Relaxed structures: Ga4Br7

Biaxial strain was applied to Ga4Br7 in the (0001) plane. Positive strain is tensile. The atoms and the rest of the lattice relaxed, so that the only stress is the imposed one.

Ga4Br7 (R-3m), -0.75% biaxial strain in the (0001) plane, relaxed in r2SCAN (VASP):
{"group": "R-3m", "cell": {"a": 7.307, "c": 45.043}, "sites": [["Br", "6c", 0, 0, 0.3451], ["Br", "18h", 0.0083, 0.5042, 0.1334], ["Br", "18h", 0.0117, 0.5059, 0.6085], ["Ga", "3a", 0, 0, 0], ["Ga", "3b", 0, 0, 0.5], ["Ga", "6c", 0, 0, 0.1558], ["Ga", "6c", 0, 0, 0.2934], ["Ga", "6c", 0, 0, 0.417]]}

Ga4Br7 (R-3m), -0.75% biaxial strain in the (0001) plane, relaxed in PBEsol (GPAW):
{"group": "R-3m", "cell": {"a": 7.197, "c": 44.108}, "sites": [["Br", "6c", 0, 0, 0.3475], ["Br", "18h", 0.0044, 0.5022, 0.1327], ["Br", "18h", 0.0186, 0.5093, 0.6086], ["Ga", "3a", 0, 0, 0], ["Ga", "3b", 0, 0, 0.5], ["Ga", "6c", 0, 0, 0.1553], ["Ga", "6c", 0, 0, 0.2943], ["Ga", "6c", 0, 0, 0.4167]]}

Ga4Br7 (R-3m), +0.75% biaxial strain in the (0001) plane, relaxed in r2SCAN (VASP):
{"group": "R-3m", "cell": {"a": 7.418, "c": 44.86}, "sites": [["Br", "6c", 0, 0, 0.3454], ["Br", "18h", 0.0086, 0.5043, 0.6089], ["Br", "18h", 0.0116, 0.5058, 0.1333], ["Ga", "3a", 0, 0, 0], ["Ga", "3b", 0, 0, 0.5], ["Ga", "6c", 0, 0, 0.1569], ["Ga", "6c", 0, 0, 0.2935], ["Ga", "6c", 0, 0, 0.4169]]}

Ga4Br7 (R-3m), +0.75% biaxial strain in the (0001) plane, relaxed in PBEsol (GPAW):
{"group": "R-3m", "cell": {"a": 7.306, "c": 43.911}, "sites": [["Br", "6c", 0, 0, 0.3478], ["Br", "18h", 0.0077, 0.5038, 0.1327], ["Br", "18h", 0.0158, 0.5079, 0.6091], ["Ga", "3a", 0, 0, 0], ["Ga", "3b", 0, 0, 0.5], ["Ga", "6c", 0, 0, 0.1564], ["Ga", "6c", 0, 0, 0.2943], ["Ga", "6c", 0, 0, 0.4167]]}

Ga4Br7 (R-3m), +1.5% biaxial strain in the (0001) plane, relaxed in r2SCAN (VASP):
{"group": "R-3m", "cell": {"a": 7.473, "c": 44.789}, "sites": [["Br", "6c", 0, 0, 0.3456], ["Br", "18h", 0.0069, 0.5035, 0.6091], ["Br", "18h", 0.0132, 0.5066, 0.1333], ["Ga", "3a", 0, 0, 0], ["Ga", "3b", 0, 0, 0.5], ["Ga", "6c", 0, 0, 0.1573], ["Ga", "6c", 0, 0, 0.2937], ["Ga", "6c", 0, 0, 0.4169]]}

Ga4Br7 (R-3m), +1.5% biaxial strain in the (0001) plane, relaxed in PBEsol (GPAW):
{"group": "R-3m", "cell": {"a": 7.36, "c": 43.831}, "sites": [["Br", "6c", 0, 0, 0.348], ["Br", "18h", 0.0094, 0.5047, 0.1326], ["Br", "18h", 0.0143, 0.5071, 0.6093], ["Ga", "3a", 0, 0, 0], ["Ga", "3b", 0, 0, 0.5], ["Ga", "6c", 0, 0, 0.1569], ["Ga", "6c", 0, 0, 0.2944], ["Ga", "6c", 0, 0, 0.4166]]}

Ga4Br7 (R-3m), +1.5% biaxial strain in the (0001) plane, other dimensions held, relaxed in r2SCAN (VASP):
{"group": "R-3m", "cell": {"a": 7.473, "c": 45.004}, "sites": [["Br", "6c", 0, 0, 0.3457], ["Br", "18h", 0.0066, 0.5033, 0.6094], ["Br", "18h", 0.0136, 0.5068, 0.1334], ["Ga", "3a", 0, 0, 0], ["Ga", "3b", 0, 0, 0.5], ["Ga", "6c", 0, 0, 0.1578], ["Ga", "6c", 0, 0, 0.294], ["Ga", "6c", 0, 0, 0.417]]}

Ga4Br7 (R-3m), +1.5% biaxial strain in the (0001) plane, other dimensions held, relaxed in PBEsol (GPAW):
{"group": "R-3m", "cell": {"a": 7.36, "c": 44.006}, "sites": [["Br", "6c", 0, 0, 0.3479], ["Br", "18h", 0.0097, 0.5049, 0.1327], ["Br", "18h", 0.0141, 0.507, 0.6095], ["Ga", "3a", 0, 0, 0], ["Ga", "3b", 0, 0, 0.5], ["Ga", "6c", 0, 0, 0.1571], ["Ga", "6c", 0, 0, 0.2946], ["Ga", "6c", 0, 0, 0.4167]]}
